Relaxed structures: BeO

In BeO, every Be atom was replaced by Mg, Cd or Ba. Each began in the structure of BeO, and the atoms and the lattice relaxed within its symmetry.

MgO (P42/mnm), relaxed in TM (VASP):
{"group": "P4_2/mnm", "cell": {"a": 5.489, "c": 3.281}, "sites": [["Mg", "4f", 0.1797, 0.1797, 0], ["O", "4g", 0.184, 0.816, 0]]}

CdO (P42/mnm), relaxed in r2SCAN (VASP):
{"group": "P4_2/mnm", "cell": {"a": 6.118, "c": 3.678}, "sites": [["Cd", "4f", 0.1867, 0.1867, 0], ["O", "4g", 0.1794, 0.8206, 0]]}

CdO (P42/mnm), relaxed in LDA (GPAW):
{"group": "P4_2/mnm", "cell": {"a": 5.985, "c": 3.595}, "sites": [["Cd", "4f", 0.188, 0.188, 0], ["O", "4g", 0.1781, 0.8219, 0]]}

BaO (P42/mnm), relaxed in LDA (GPAW):
{"group": "P4_2/mnm", "cell": {"a": 6.802, "c": 4.452}, "sites": [["Ba", "4f", 0.1933, 0.1933, 0], ["O", "4g", 0.1785, 0.8215, 0]]}
